Relaxed structures: NiCu3

One point defect at a time was put into NiCu3: Cu vacancy (site 3 of 3); He interstitial. The perfect cell has 32 atoms. Its lattice was held, and the atoms relaxed.

A neutral Cu vacancy (site 3 of 3) in NiCu3 (C2/m), 32-atom cell, relaxed in r2SCAN:
31
Lattice="0 -7.1389 0 7.1389 0 0 1.7847 1.7847 6.983" pbc="T T T"
Cu 3.576 -5.356 0.003
Cu 7.132 -5.354 0.002
Cu 1.783 -3.563 0.003
Cu 1.785 -0.007 0.002
Cu 5.36 -5.361 1.747
Ni 3.577 -3.562 1.741
Cu 1.778 -1.779 1.747
Cu 5.36 -1.778 1.744
Cu 1.778 -5.361 1.754
Ni 7.131 -3.561 1.751
Ni 3.578 -0.007 1.751
Ni 7.132 -0.007 1.754
Cu 3.571 -5.359 3.487
Cu 7.138 -5.384 3.526
Cu 1.779 -3.568 3.487
Cu 5.36 -3.569 3.491
Cu 3.57 -1.779 3.491
Cu 7.138 -1.753 3.531
Cu 1.755 -0.001 3.526
Cu 5.386 -0.001 3.531
Ni 1.784 -5.355 5.232
Ni 5.355 -5.355 5.232
Cu 3.569 -3.57 5.235
Cu 7.139 -3.57 5.236
Ni 1.784 -1.784 5.232
Ni 5.354 -1.785 5.235
Cu 3.569 0 5.236
Cu 7.14 -1.758 6.948
Cu 5.381 0.001 6.948
Cu 8.896 0 6.945
Cu 7.139 1.757 6.945

A neutral Cu vacancy (site 3 of 3) in NiCu3 (C2/m), 32-atom cell, relaxed in PBEsol (doubtful: it relaxed to a cell whose proportions differ from the given one's by over 8%):
31
Lattice="0 -7.1146 0 7.1146 0 0 1.7787 1.7787 6.9626" pbc="T T T"
Cu 3.564 -5.338 0.003
Cu 7.108 -5.336 0.001
Cu 1.777 -3.551 0.003
Cu 1.779 -0.007 0.001
Cu 1.772 -5.342 1.749
Cu 5.342 -5.343 1.741
Ni 3.565 -3.55 1.736
Ni 7.107 -3.549 1.746
Cu 1.772 -1.773 1.741
Cu 5.342 -1.773 1.739
Ni 3.566 -0.007 1.746
Ni 7.108 -0.007 1.748
Cu 7.113 -5.366 3.515
Cu 3.559 -5.341 3.478
Cu 1.773 -3.556 3.478
Cu 5.342 -3.557 3.481
Cu 3.558 -1.773 3.481
Cu 7.114 -1.747 3.52
Cu 1.748 -0.001 3.515
Cu 5.367 -0.001 3.52
Ni 1.777 -5.338 5.217
Ni 5.337 -5.338 5.217
Cu 3.557 -3.557 5.22
Cu 7.115 -3.558 5.22
Ni 1.777 -1.777 5.217
Ni 5.337 -1.778 5.22
Cu 3.557 0 5.22
Cu 7.116 -1.751 6.927
Cu 5.364 0.001 6.927
Cu 8.865 0 6.925
Cu 7.115 1.75 6.925

A neutral He interstitial in NiCu3 (C2/m), 32-atom cell, relaxed in r2SCAN:
33
Lattice="0 -7.1389 0 7.1389 0 0 1.7847 1.7847 6.983" pbc="T T T"
Cu 1.971 -7.12 0.008
Cu 5.139 -7.118 0
Cu 3.558 -5.291 0.009
Cu 7.129 -5.14 0.008
Cu 1.819 -3.552 0.009
Cu 5.299 -3.553 0
Cu 7.131 -1.971 0
Cu 3.557 -1.811 0
He 7.113 0.003 0.009
Cu 5.346 -1.764 1.749
Cu 1.77 -5.34 1.754
Cu 5.346 -5.339 1.756
Ni 3.562 -3.548 1.771
Ni 7.124 -3.55 1.806
Cu 1.771 -1.764 1.756
Ni 3.56 0.014 1.806
Ni 7.126 0.016 1.862
Cu 3.565 -5.33 3.487
Cu 7.121 -5.33 3.497
Cu 1.78 -3.545 3.487
Cu 5.336 -3.545 3.496
Cu 3.565 -1.774 3.496
Cu 7.121 -1.774 3.504
Cu 1.78 0.011 3.497
Cu 5.337 0.011 3.504
Ni 1.779 -5.331 5.132
Ni 5.339 -5.333 5.186
Cu 3.556 -3.554 5.242
Cu 7.13 -3.554 5.237
Ni 1.777 -1.772 5.186
Ni 5.34 -1.77 5.22
Cu 3.556 0.02 5.237
Cu 7.131 0.021 5.239

A neutral He interstitial in NiCu3 (C2/m), 32-atom cell, relaxed in PBEsol (doubtful: it relaxed to a cell whose proportions differ from the given one's by over 8%):
33
Lattice="0 -7.1146 0 7.1146 0 0 1.7787 1.7787 6.9626" pbc="T T T"
Cu 1.959 -7.098 0.007
Cu 5.131 -7.095 0
He 7.097 -7.103 0.015
Cu 3.547 -5.275 0.008
Cu 7.103 -5.127 0.007
Cu 1.811 -3.539 0.008
Cu 5.282 -3.541 0
Cu 7.106 -1.955 0
Cu 3.545 -1.804 0
Cu 1.765 -5.321 1.747
Cu 5.327 -1.759 1.744
Cu 5.327 -5.321 1.751
Ni 3.549 -3.537 1.766
Ni 7.1 -3.538 1.799
Cu 1.765 -1.759 1.751
Ni 3.548 0.015 1.799
Ni 7.101 0.015 1.839
Cu 3.55 -5.312 3.48
Cu 7.099 -5.314 3.486
Cu 1.774 -3.536 3.48
Cu 5.318 -3.534 3.485
Cu 3.552 -1.768 3.485
Cu 7.097 -1.766 3.491
Cu 1.772 0.013 3.486
Cu 5.32 0.011 3.491
Ni 1.771 -5.315 5.136
Ni 5.322 -5.316 5.172
Cu 3.544 -3.542 5.227
Cu 7.105 -3.542 5.221
Ni 1.77 -1.764 5.172
Ni 5.322 -1.764 5.206
Cu 3.544 0.019 5.221
Cu 7.106 0.02 5.224
